Hf2WC2N (Imm2)

Hf2WC2N was modelled from Hf2NbC2N (Imm2; itself made from HfC by substitution) by replacing Nb by W.

The geometry is from r2SCAN (our DFT code, 500 eV cutoff) under symmetry constraints. Values from the hybrid HSE06 (our DFT code) and the machine-learned potential PET-MAD-S 1.6 follow a separate relaxation.

Computing times, on virtual CPUs of a shared AMD EPYC server
Method | k-points | One run
r2SCAN (our DFT code) | 13×13×13 | 2.8 min on 1 CPU
r2SCAN (VASP) | 13×13×13 | not given
MS-PBEl (VASP) | 13×13×13 | not given
r2SCAN+SOC (our DFT code) | 13×13×13 | 2.5 min on 4 CPUs
HSE06 (our DFT code) | 11×11×11 | 52 s on 12 CPUs
PET-MAD-S 1.6 | n/a | under 1 s on 1 CPU
One run is the wall time to compute the 6-atom cell from scratch, at fixed geometry with those k-points, plus any analysis of its bands, orbitals and charges, which differs between methods.

The formation energy's elemental references include diamond-cubic C. HSE06 tends to make a metal's bands too wide and its moments too large, so a GGA is often nearer to measurement. The density of states is a broadened average over interpolated bands, and can be 20% or more from the value at the Fermi level itself.

Property | r2SCAN | HSE06 | PET-MAD-S 1.6
Formation energy (eV/atom) | −0.955 | −0.863 | −0.945
Volume per atom (Å³) | 11.50 | 11.42 | 11.52
Bulk modulus (GPa) | n/a | n/a | 259
Density of states at E_F (states/eV per atom) | 0.30 | 0.24 | n/a

It has no band gap in r2SCAN, and the states at the Fermi level are mainly W d and Hf d. It has none in HSE06 either.

At 0 K, PET-MAD-S 1.6 finds it unstable, with imaginary vibration in a supercell of 24 atoms (down to 124i cm⁻¹).

The crystal is orthorhombic (Imm2). Its primitive cell in JSON:
{"lattice_angstrom": [[-3.2031, 0.0, 0.0], [0.0, 4.4609, 0.0], [1.6015, -2.2304, -4.83]], "species": ["C", "C", "N", "W", "Hf", "Hf"], "fractional": [[0.0007, 0.5007, 0.0015], [0.3358, 0.8358, 0.6716], [0.6673, 0.1673, 0.3346], [0.9864, 0.9864, 0.9729], [0.3392, 0.3392, 0.6784], [0.6706, 0.6706, 0.3411]]}